Relaxed structures: HfTiO4

Films of HfTiO4 with (010) faces were cut to different thicknesses. Each has the bulk's composition, and bare surfaces. Indices refer to the conventional cell of the ordered crystal (P21212). The in-plane lattice was held at the bulk's, and all atoms relaxed.

HfTiO4 (P21212), relaxed in PBEsol (VASP):
{"group": "P2_12_12", "cell": {"a": 4.693, "b": 5.062, "c": 5.608}, "sites": [["Hf", "2a", 0, 0, 0.0818], ["O", "4c", 0.2198, 0.3392, 0.1465], ["O", "4c", 0.2343, 0.8249, 0.3742], ["Ti", "2b", 0, 0.5, 0.4267]]}

The (010) surface of HfTiO4 (P21212), 5.1 Å film, relaxed in PBEsol (VASP):
12
Lattice="5.6081 0 0 0 4.6928 0 0 0 17.3038" pbc="T T F"
O 3.789 3.263 6.623
O 1.087 3.632 6.613
Ti 2.34 2.665 7.495
Hf 5.127 4.469 7.451
O 0.651 1.43 8.042
O 3.405 0.966 8.087
O 2.203 3.312 9.217
O 4.957 3.776 9.262
Ti 3.268 0.318 9.809
Hf 0.481 2.123 9.853
O 1.819 0.917 10.681
O 4.521 1.285 10.691

The (010) surface of HfTiO4 (P21212), 7.6 Å film, relaxed in PBEsol (VASP):
18
Lattice="5.6081 0 0 0 4.6928 0 0 0 19.835" pbc="T T F"
O 3.689 3.316 6.592
O 0.97 3.583 6.6
Ti 2.252 2.614 7.424
Hf 5.037 4.586 7.404
O 0.713 1.379 8.103
O 3.445 0.995 8.233
O 2.101 3.438 9.101
O 4.842 3.685 9.118
Ti 3.271 0 9.917
Hf 0.484 2.346 9.917
O 4.842 1.008 10.717
O 2.101 1.255 10.734
O 3.445 3.698 11.602
O 0.713 3.313 11.732
Hf 5.037 0.107 12.431
Ti 2.252 2.079 12.411
O 0.97 1.11 13.235
O 3.689 1.377 13.243

The (010) surface of HfTiO4 (P21212), 10.1 Å film, relaxed in PBEsol (VASP):
24
Lattice="5.6081 0 0 0 4.6928 0 0 0 22.3661" pbc="T T F"
O 3.739 3.315 6.584
O 1.024 3.579 6.551
Ti 2.29 2.647 7.427
Hf 5.108 4.52 7.411
O 0.78 1.361 8.058
O 3.513 1.01 8.231
O 2.133 3.446 9.09
O 4.9 3.666 9.134
Ti 3.27 0.144 9.866
Hf 0.501 2.229 9.885
O 4.795 1.009 10.77
O 2.1 1.231 10.778
O 0.813 3.355 11.596
O 3.508 3.577 11.588
Ti 2.338 2.491 12.5
Hf 5.108 4.575 12.481
O 0.708 1.32 13.232
O 3.475 1.099 13.276
O 2.095 3.357 14.135
O 4.828 3.707 14.308
Ti 3.318 0.301 14.939
Hf 0.5 2.173 14.956
O 1.869 0.969 15.782
O 4.584 1.233 15.815
